Relaxed structures: Li4AgCuBi2

The amount of Sn in Li4AgCuBi2 was varied, by putting it in place of one Bi atom (next to 3 Ag, 1 Cu and 10 Li) in cells of 32 and 16 atoms. In each cell the atoms and the lattice relaxed.

Sn substituting for Bi (next to 3 Ag, 1 Cu and 10 Li) in Li4AgCuBi2 (R3m), 12.5% Sn, relaxed in PBEsol (VASP):
{"group": "R3m", "cell": {"a": 9.26, "c": 22.67}, "sites": [["Ag", "3a", 0, 0, 0.3767], ["Ag", "9b", 0.1727, 0.3455, 0.7078], ["Bi", "3a", 0, 0, 0.5045], ["Bi", "9b", 0.002, 0.501, 0.5033], ["Bi", "9b", 0.1671, 0.3342, 0.3288], ["Cu", "3a", 0, 0, 0.8802], ["Cu", "9b", 0.0014, 0.5007, 0.8735], ["Li", "3a", 0, 0, 0.1207], ["Li", "3a", 0, 0, 0.2485], ["Li", "3a", 0, 0, 0.6277], ["Li", "3a", 0, 0, 0.7529], ["Li", "9b", 0.003, 0.5015, 0.1226], ["Li", "9b", 0.0046, 0.5023, 0.7509], ["Li", "9b", 0.0072, 0.5036, 0.6279], ["Li", "9b", 0.1693, 0.3387, 0.5828], ["Sn", "3a", 0, 0, 0.9962]]}

Sn substituting for Bi (next to 3 Ag, 1 Cu and 10 Li) in Li4AgCuBi2 (R3m), 25% Sn, relaxed in PBEsol (VASP):
16
Lattice="4.6019 0 0 -2.3009 -3.9853 0 2.3009 1.3284 -15.1013" pbc="T T T"
Li 4.602 0 -14.026
Li 2.301 -1.328 -13.139
Ag 0 -2.657 -12.19
Sn 4.602 0 -11.258
Li 2.301 -1.328 -10.464
Li 0 -2.657 -9.478
Cu 4.602 0 -8.629
Bi 2.301 -1.328 -7.66
Li 0 -2.657 -6.588
Li 4.602 0 -5.787
Ag 2.301 -1.328 -4.77
Bi 0 -2.657 -3.662
Li 4.602 0 -2.868
Li 2.301 -1.328 -1.804
Cu 0 -2.657 -0.889
Bi 4.602 0 -0.047
